Relaxed structures: ZrTa5C6

One point defect at a time was put into ZrTa5C6: C vacancy (site 1 of 3); Zr vacancy; Ta vacancy (site 1 of 3). The perfect cell has 48 atoms. Its lattice was held, and the atoms relaxed.

ZrTa5C6 (P-3m1), relaxed in r2SCAN+D3(BJ):
{"group": "P-3m1", "cell": {"a": 3.171, "c": 15.543}, "sites": [["C", "2c", 0, 0, 0.2539], ["C", "2d", "1/3", "2/3", 0.418], ["C", "2d", "1/3", "2/3", 0.9091], ["Ta", "1b", 0, 0, 0.5], ["Ta", "2d", "1/3", "2/3", 0.1711], ["Ta", "2d", "1/3", "2/3", 0.6644], ["Zr", "1a", 0, 0, 0]]}

A neutral C vacancy (site 1 of 3) in ZrTa5C6 (P-3m1), 48-atom cell, relaxed in r2SCAN:
{"group": "P3m1", "cell": {"a": 6.361, "c": 15.599}, "sites": [["C", "1a", 0, 0, 0.746], ["C", "1b", "1/3", "2/3", 0.4152], ["C", "1b", "1/3", "2/3", 0.9093], ["C", "1c", "2/3", "1/3", 0.0934], ["C", "1c", "2/3", "1/3", 0.5811], ["C", "3d", 0.0003, 0.5002, 0.7462], ["C", "3d", 0.1664, 0.3328, 0.5814], ["C", "3d", 0.1665, 0.333, 0.0915], ["C", "3d", 0.3325, 0.1663, 0.9093], ["C", "3d", 0.3334, 0.1667, 0.4173], ["C", "3d", 0.5001, 0.0002, 0.254], ["Ta", "1a", 0, 0, 0.4991], ["Ta", "1b", "1/3", "2/3", 0.172], ["Ta", "1b", "1/3", "2/3", 0.6645], ["Ta", "1c", "2/3", "1/3", 0.3347], ["Ta", "1c", "2/3", "1/3", 0.8285], ["Ta", "3d", 0.1668, 0.3335, 0.8284], ["Ta", "3d", 0.17, 0.34, 0.3369], ["Ta", "3d", 0.3339, 0.167, 0.6651], ["Ta", "3d", 0.3406, 0.1703, 0.1706], ["Ta", "3d", 0.5015, 0.0029, 0.4988], ["Zr", "1a", 0, 0, 0.0015], ["Zr", "3d", 0.0007, 0.5003, 0.0008]]}

A neutral C vacancy (site 1 of 3) in ZrTa5C6 (P-3m1), 48-atom cell, relaxed in PBEsol:
{"group": "P3m1", "cell": {"a": 6.326, "c": 15.507}, "sites": [["C", "1a", 0, 0, 0.7463], ["C", "1b", "1/3", "2/3", 0.4153], ["C", "1b", "1/3", "2/3", 0.9097], ["C", "1c", "2/3", "1/3", 0.0929], ["C", "1c", "2/3", "1/3", 0.5812], ["C", "3d", 0.0002, 0.5001, 0.7464], ["C", "3d", 0.1664, 0.3327, 0.0913], ["C", "3d", 0.1664, 0.3328, 0.5815], ["C", "3d", 0.3325, 0.1663, 0.9097], ["C", "3d", 0.3332, 0.1666, 0.4171], ["C", "3d", 0.5001, 0.0002, 0.2538], ["Ta", "1a", 0, 0, 0.499], ["Ta", "1b", "1/3", "2/3", 0.172], ["Ta", "1b", "1/3", "2/3", 0.6644], ["Ta", "1c", "2/3", "1/3", 0.3346], ["Ta", "1c", "2/3", "1/3", 0.8287], ["Ta", "3d", 0.1668, 0.3335, 0.8286], ["Ta", "3d", 0.1702, 0.3404, 0.3369], ["Ta", "3d", 0.3339, 0.1669, 0.665], ["Ta", "3d", 0.341, 0.1705, 0.1703], ["Ta", "3d", 0.5012, 0.0024, 0.4989], ["Zr", "1a", 0, 0, 0.0015], ["Zr", "3d", 0.0006, 0.5003, 0.0008]]}

A neutral C vacancy (site 1 of 3) in ZrTa5C6 (P-3m1), 48-atom cell, relaxed in r2SCAN+D3(BJ):
{"group": "P3m1", "cell": {"a": 6.343, "c": 15.543}, "sites": [["C", "1a", 0, 0, 0.7461], ["C", "1b", "1/3", "2/3", 0.4151], ["C", "1b", "1/3", "2/3", 0.9095], ["C", "1c", "2/3", "1/3", 0.0934], ["C", "1c", "2/3", "1/3", 0.5811], ["C", "3d", 0.0003, 0.5001, 0.7462], ["C", "3d", 0.1664, 0.3328, 0.5814], ["C", "3d", 0.1665, 0.3329, 0.0914], ["C", "3d", 0.3325, 0.1663, 0.9094], ["C", "3d", 0.3333, 0.1667, 0.4173], ["C", "3d", 0.5001, 0.0002, 0.254], ["Ta", "1a", 0, 0, 0.499], ["Ta", "1b", "1/3", "2/3", 0.172], ["Ta", "1b", "1/3", "2/3", 0.6645], ["Ta", "1c", "2/3", "1/3", 0.3347], ["Ta", "1c", "2/3", "1/3", 0.8285], ["Ta", "3d", 0.1668, 0.3335, 0.8285], ["Ta", "3d", 0.1697, 0.3394, 0.3367], ["Ta", "3d", 0.3339, 0.1669, 0.665], ["Ta", "3d", 0.3401, 0.17, 0.1707], ["Ta", "3d", 0.5014, 0.0029, 0.4988], ["Zr", "1a", 0, 0, 0.0015], ["Zr", "3d", 0.0006, 0.5003, 0.0009]]}

A neutral Zr vacancy in ZrTa5C6 (P-3m1), 48-atom cell, relaxed in r2SCAN:
{"group": "P-3m1", "cell": {"a": 6.361, "c": 15.599}, "sites": [["C", "2c", 0, 0, 0.2536], ["C", "2d", "1/3", "2/3", 0.4178], ["C", "2d", "1/3", "2/3", 0.9103], ["C", "6i", 0.0018, 0.5009, 0.7459], ["C", "6i", 0.167, 0.334, 0.5822], ["C", "6i", 0.1696, 0.3392, 0.0941], ["Ta", "1b", 0, 0, 0.5], ["Ta", "2d", "1/3", "2/3", 0.1742], ["Ta", "2d", "1/3", "2/3", 0.6655], ["Ta", "3f", 0, 0.5, 0.5], ["Ta", "6i", 0.1632, 0.3263, 0.833], ["Ta", "6i", 0.166, 0.332, 0.3367], ["Zr", "3e", 0, 0.5, 0]]}

A neutral Zr vacancy in ZrTa5C6 (P-3m1), 48-atom cell, relaxed in PBEsol:
{"group": "P-3m1", "cell": {"a": 6.326, "c": 15.507}, "sites": [["C", "2c", 0, 0, 0.2533], ["C", "2d", "1/3", "2/3", 0.4176], ["C", "2d", "1/3", "2/3", 0.9105], ["C", "6i", 0.0016, 0.5008, 0.7463], ["C", "6i", 0.1669, 0.3339, 0.5823], ["C", "6i", 0.169, 0.3381, 0.0931], ["Ta", "1b", 0, 0, 0.5], ["Ta", "2d", "1/3", "2/3", 0.1737], ["Ta", "2d", "1/3", "2/3", 0.6654], ["Ta", "3f", 0, 0.5, 0.5], ["Ta", "6i", 0.1636, 0.3273, 0.8326], ["Ta", "6i", 0.166, 0.332, 0.3363], ["Zr", "3e", 0, 0.5, 0]]}

A neutral Zr vacancy in ZrTa5C6 (P-3m1), 48-atom cell, relaxed in r2SCAN+D3(BJ):
{"group": "P-3m1", "cell": {"a": 6.343, "c": 15.543}, "sites": [["C", "2c", 0, 0, 0.2536], ["C", "2d", "1/3", "2/3", 0.4177], ["C", "2d", "1/3", "2/3", 0.9103], ["C", "6i", 0.0018, 0.5009, 0.746], ["C", "6i", 0.167, 0.334, 0.5823], ["C", "6i", 0.1694, 0.3388, 0.0938], ["Ta", "1b", 0, 0, 0.5], ["Ta", "2d", "1/3", "2/3", 0.174], ["Ta", "2d", "1/3", "2/3", 0.6655], ["Ta", "3f", 0, 0.5, 0.5], ["Ta", "6i", 0.1632, 0.3264, 0.833], ["Ta", "6i", 0.166, 0.332, 0.3366], ["Zr", "3e", 0, 0.5, 0]]}

A neutral Ta vacancy (site 1 of 3) in ZrTa5C6 (P-3m1), 48-atom cell, relaxed in r2SCAN:
{"group": "P3m1", "cell": {"a": 6.361, "c": 15.599}, "sites": [["C", "1a", 0, 0, 0.4168], ["C", "1a", 0, 0, 0.9101], ["C", "1b", "1/3", "2/3", 0.0917], ["C", "1b", "1/3", "2/3", 0.5817], ["C", "1c", "2/3", "1/3", 0.253], ["C", "1c", "2/3", "1/3", 0.7466], ["C", "3d", 0.0014, 0.5007, 0.9092], ["C", "3d", 0.1667, 0.3334, 0.7466], ["C", "3d", 0.1712, 0.3423, 0.2566], ["C", "3d", 0.3339, 0.1669, 0.5818], ["C", "3d", 0.3459, 0.173, 0.089], ["C", "3d", 0.5011, 0.0023, 0.4176], ["Ta", "1a", 0, 0, 0.665], ["Ta", "1b", "1/3", "2/3", 0.3401], ["Ta", "1b", "1/3", "2/3", 0.8296], ["Ta", "1c", "2/3", "1/3", 0.4975], ["Ta", "3d", 0.1658, 0.3316, 0.5012], ["Ta", "3d", 0.3252, 0.1626, 0.3303], ["Ta", "3d", 0.3324, 0.1662, 0.8291], ["Ta", "3d", 0.5001, 0.0003, 0.6637], ["Ta", "3d", 0.5022, 0.0043, 0.1695], ["Zr", "1c", "2/3", "1/3", 0.9973], ["Zr", "3d", 0.1649, 0.3297, 0.0052]]}

A neutral Ta vacancy (site 1 of 3) in ZrTa5C6 (P-3m1), 48-atom cell, relaxed in PBEsol:
{"group": "P3m1", "cell": {"a": 6.326, "c": 15.507}, "sites": [["C", "1a", 0, 0, 0.4167], ["C", "1a", 0, 0, 0.9106], ["C", "1b", "1/3", "2/3", 0.0913], ["C", "1b", "1/3", "2/3", 0.5818], ["C", "1c", "2/3", "1/3", 0.2529], ["C", "1c", "2/3", "1/3", 0.7468], ["C", "3d", 0.0012, 0.5006, 0.9099], ["C", "3d", 0.1667, 0.3334, 0.7468], ["C", "3d", 0.1703, 0.3407, 0.2556], ["C", "3d", 0.3339, 0.1669, 0.5819], ["C", "3d", 0.3443, 0.1721, 0.0893], ["C", "3d", 0.5009, 0.0019, 0.4173], ["Ta", "1a", 0, 0, 0.6649], ["Ta", "1b", "1/3", "2/3", 0.3392], ["Ta", "1b", "1/3", "2/3", 0.8297], ["Ta", "1c", "2/3", "1/3", 0.4979], ["Ta", "3d", 0.0001, 0.5, 0.664], ["Ta", "3d", 0.166, 0.3321, 0.5007], ["Ta", "3d", 0.3264, 0.1632, 0.331], ["Ta", "3d", 0.3325, 0.1662, 0.8293], ["Ta", "3d", 0.5018, 0.0035, 0.1697], ["Zr", "1c", "2/3", "1/3", 0.9975], ["Zr", "3d", 0.1651, 0.3303, 0.0045]]}

A neutral Ta vacancy (site 1 of 3) in ZrTa5C6 (P-3m1), 48-atom cell, relaxed in r2SCAN+D3(BJ):
{"group": "P3m1", "cell": {"a": 6.343, "c": 15.543}, "sites": [["C", "1a", 0, 0, 0.4167], ["C", "1a", 0, 0, 0.9102], ["C", "1b", "1/3", "2/3", 0.0916], ["C", "1b", "1/3", "2/3", 0.5817], ["C", "1c", "2/3", "1/3", 0.253], ["C", "1c", "2/3", "1/3", 0.7467], ["C", "3d", 0.0015, 0.5007, 0.9094], ["C", "3d", 0.1667, 0.3334, 0.7466], ["C", "3d", 0.1709, 0.3419, 0.2563], ["C", "3d", 0.3339, 0.167, 0.5818], ["C", "3d", 0.3454, 0.1727, 0.0891], ["C", "3d", 0.5011, 0.0022, 0.4176], ["Ta", "1a", 0, 0, 0.6649], ["Ta", "1b", "1/3", "2/3", 0.3399], ["Ta", "1b", "1/3", "2/3", 0.8297], ["Ta", "1c", "2/3", "1/3", 0.4976], ["Ta", "3d", 0.1658, 0.3317, 0.5011], ["Ta", "3d", 0.3253, 0.1627, 0.3304], ["Ta", "3d", 0.3324, 0.1662, 0.8291], ["Ta", "3d", 0.5001, 0.0002, 0.6638], ["Ta", "3d", 0.5021, 0.0041, 0.1696], ["Zr", "1c", "2/3", "1/3", 0.9974], ["Zr", "3d", 0.1649, 0.3297, 0.0051]]}
